Relaxed structures: Pb3SeO6

In Pb3SeO6, every Se atom was replaced by S or Te. Each began in the structure of Pb3SeO6, and the atoms and the lattice relaxed within its symmetry.

Pb3SeO6 (Cmcm), unstable to distortion according to a learned potential, relaxed in LDA (SIESTA):
{"group": "Cmcm", "cell": {"a": 10.303, "b": 12.257, "c": 5.796}, "sites": [["O", "8e", 0.1389, 0, 0], ["O", "8f", 0, 0.2751, 0.5069], ["O", "8g", 0.1418, 0.4278, 0.75], ["Pb", "4c", 0, 0.1007, 0.25], ["Pb", "8g", 0.2415, 0.3989, 0.25], ["Se", "4c", 0, 0.3523, 0.75]]}

Pb3SO6 (Cmcm), unstable to distortion according to a learned potential, relaxed in rev-vdW-DF2 (VASP):
{"group": "Cmcm", "cell": {"a": 10.327, "b": 11.8, "c": 5.943}, "sites": [["O", "8e", 0.1424, 0, 0], ["O", "8f", 0, 0.288, 0.5443], ["O", "8g", 0.1197, 0.4312, 0.75], ["Pb", "4c", 0, 0.1056, 0.25], ["Pb", "8g", 0.2409, 0.3977, 0.25], ["S", "4c", 0, 0.3589, 0.75]]}

Pb3SO6 (Cmcm), unstable to distortion according to a learned potential, relaxed in LDA (SIESTA):
{"group": "Cmcm", "cell": {"a": 10.067, "b": 11.714, "c": 5.816}, "sites": [["O", "8e", 0.143, 0, 0], ["O", "8f", 0, 0.2864, 0.5383], ["O", "8g", 0.1237, 0.4304, 0.75], ["Pb", "4c", 0, 0.1058, 0.25], ["Pb", "8g", 0.2377, 0.394, 0.25], ["S", "4c", 0, 0.3581, 0.75]]}

Pb3TeO6 (Cmcm), held on the lattice of Pb3SeO6, relaxed in rev-vdW-DF2 (VASP):
{"group": "Cmcm", "cell": {"a": 10.599, "b": 12.278, "c": 5.953}, "sites": [["O", "8e", 0.1348, 0, 0], ["O", "8f", 0, 0.2701, 0.0049], ["O", "8g", 0.1469, 0.4386, 0.75], ["Pb", "4c", 0, 0.1014, 0.25], ["Pb", "8g", 0.2447, 0.1013, 0.75], ["Te", "4c", 0, 0.3557, 0.75]]}
